Relaxed structures: Cr2O3

In Cr2O3, every Cr atom was replaced by Ti or Bi. Each began in the structure of Cr2O3, and the atoms and the lattice relaxed within its symmetry.

Bi2O3 (R-3c), held on the lattice of Cr2O3, relaxed in PBEsol (Quantum ESPRESSO):
{"group": "R-3c", "cell": {"a": 4.853, "c": 13.699}, "sites": [["Bi", "12c", 0, 0, 0.1639], ["O", "18e", 0, 0.3998, 0.25]]}

Bi2O3 (R-3c), held on the lattice of Cr2O3, relaxed in LDA (SIESTA):
{"group": "R-3c", "cell": {"a": 4.739, "c": 13.734}, "sites": [["Bi", "12c", 0, 0, 0.1661], ["O", "18e", 0, 0.41, 0.75]]}
